Relaxed structures: Fe2CoPd5

Biaxial strain was applied to Fe2CoPd5 in the (100) plane. Positive strain is tensile. Indices refer to the conventional cell of the ordered crystal (P4/mmm). On the cubic axes of the simpler crystal in which Co and Pd aren't told apart, (100) is of the type {110}. The atoms and the rest of the lattice relaxed, so that the only stress is the imposed one.

Fe2CoPd5 (P4/mmm), -1.5% biaxial strain in the (100) plane, spin-polarized, relaxed in PBEsol (VASP):
{"group": "Pmmm", "cell": {"a": 3.699, "b": 5.275, "c": 5.428}, "sites": [["Co", "1g", 0, 0.5, 0.5], ["Fe", "1c", 0, 0, 0.5], ["Fe", "1e", 0, 0.5, 0], ["Pd", "1a", 0, 0, 0], ["Pd", "4v", 0.5, 0.2537, 0.2554]]}

Fe2CoPd5 (P4/mmm), -0.75% biaxial strain in the (100) plane, spin-polarized, relaxed in PBEsol (VASP):
{"group": "Pmmm", "cell": {"a": 3.727, "b": 5.315, "c": 5.389}, "sites": [["Co", "1g", 0, 0.5, 0.5], ["Fe", "1c", 0, 0, 0.5], ["Fe", "1e", 0, 0.5, 0], ["Pd", "1a", 0, 0, 0], ["Pd", "4v", 0.5, 0.2539, 0.2547]]}

Fe2CoPd5 (P4/mmm), +0.75% biaxial strain in the (100) plane, spin-polarized, relaxed in PBEsol (VASP):
{"group": "Pmmm", "cell": {"a": 3.783, "b": 5.325, "c": 5.395}, "sites": [["Co", "1g", 0, 0.5, 0.5], ["Fe", "1c", 0, 0, 0.5], ["Fe", "1e", 0, 0.5, 0], ["Pd", "1a", 0, 0, 0], ["Pd", "4v", 0.5, 0.2537, 0.2544]]}

Fe2CoPd5 (P4/mmm), +1.5% biaxial strain in the (100) plane, spin-polarized, relaxed in PBEsol (VASP):
{"group": "Pmmm", "cell": {"a": 3.812, "b": 5.298, "c": 5.435}, "sites": [["Co", "1g", 0, 0.5, 0.5], ["Fe", "1c", 0, 0, 0.5], ["Fe", "1e", 0, 0.5, 0], ["Pd", "1a", 0, 0, 0], ["Pd", "4v", 0.5, 0.2532, 0.2546]]}

Fe2CoPd5 (P4/mmm), +1.5% biaxial strain in the (100) plane, other dimensions held, spin-polarized, relaxed in PBEsol (VASP):
{"group": "Pmmm", "cell": {"a": 3.812, "b": 5.355, "c": 5.435}, "sites": [["Co", "1g", 0, 0.5, 0.5], ["Fe", "1c", 0, 0, 0.5], ["Fe", "1e", 0, 0.5, 0], ["Pd", "1a", 0, 0, 0], ["Pd", "4v", 0.5, 0.2536, 0.2544]]}
